Relaxed structures: SrPbTi2O6

Biaxial strain was applied to SrPbTi2O6 in the (100) plane. Positive strain is tensile. The atoms and the rest of the lattice relaxed, so that the only stress is the imposed one.

SrPbTi2O6 (Pmm2), relaxed in PBEsol (VASP):
{"group": "Pmm2", "cell": {"a": 3.892, "b": 7.797, "c": 3.995}, "sites": [["O", "1c", 0.5, 0, 0.4787], ["O", "1d", 0.5, 0.5, 0.4953], ["O", "2g", 0, 0.2462, 0.4875], ["O", "2h", 0.5, 0.2414, 0.9804], ["Pb", "1b", 0, 0.5, 0.8967], ["Sr", "1a", 0, 0, 0.941], ["Ti", "2h", 0.5, 0.2474, 0.4361]]}

SrPbTi2O6 (Pmm2), +0.8% biaxial strain in the (100) plane, relaxed in PBEsol (VASP):
{"group": "Pmm2", "cell": {"a": 3.872, "b": 7.859, "c": 4.027}, "sites": [["O", "1c", 0.5, 0, 0.4787], ["O", "1d", 0.5, 0.5, 0.496], ["O", "2g", 0, 0.2464, 0.4918], ["O", "2h", 0.5, 0.2405, 0.9836], ["Pb", "1b", 0, 0.5, 0.89], ["Sr", "1a", 0, 0, 0.9368], ["Ti", "2h", 0.5, 0.247, 0.4336]]}

SrPbTi2O6 (Pmm2), +1.6% biaxial strain in the (100) plane, relaxed in PBEsol (VASP):
{"group": "Pmm2", "cell": {"a": 3.853, "b": 7.922, "c": 4.059}, "sites": [["O", "1c", 0.5, 0, 0.4788], ["O", "1d", 0.5, 0.5, 0.4964], ["O", "2g", 0, 0.2467, 0.4962], ["O", "2h", 0.5, 0.2394, 0.9869], ["Pb", "1b", 0, 0.5, 0.8836], ["Sr", "1a", 0, 0, 0.9324], ["Ti", "2h", 0.5, 0.2464, 0.4312]]}

SrPbTi2O6 (Pmm2), +2.4% biaxial strain in the (100) plane, relaxed in PBEsol (VASP):
{"group": "Pmm2", "cell": {"a": 3.833, "b": 7.984, "c": 4.091}, "sites": [["O", "1c", 0.5, 0, 0.4788], ["O", "1d", 0.5, 0.5, 0.4965], ["O", "2g", 0, 0.2469, 0.5004], ["O", "2h", 0.5, 0.2382, 0.9901], ["Pb", "1b", 0, 0.5, 0.8774], ["Sr", "1a", 0, 0, 0.928], ["Ti", "2h", 0.5, 0.2458, 0.4289]]}

SrPbTi2O6 (Pmm2), +2.4% biaxial strain in the (100) plane, other dimensions held, relaxed in PBEsol (VASP):
{"group": "Pmm2", "cell": {"a": 3.892, "b": 7.984, "c": 4.091}, "sites": [["O", "1c", 0.5, 0, 0.4825], ["O", "1d", 0.5, 0.5, 0.499], ["O", "2g", 0, 0.2468, 0.4977], ["O", "2h", 0.5, 0.2377, 0.9918], ["Pb", "1b", 0, 0.5, 0.8718], ["Sr", "1a", 0, 0, 0.9276], ["Ti", "2h", 0.5, 0.2456, 0.4298]]}
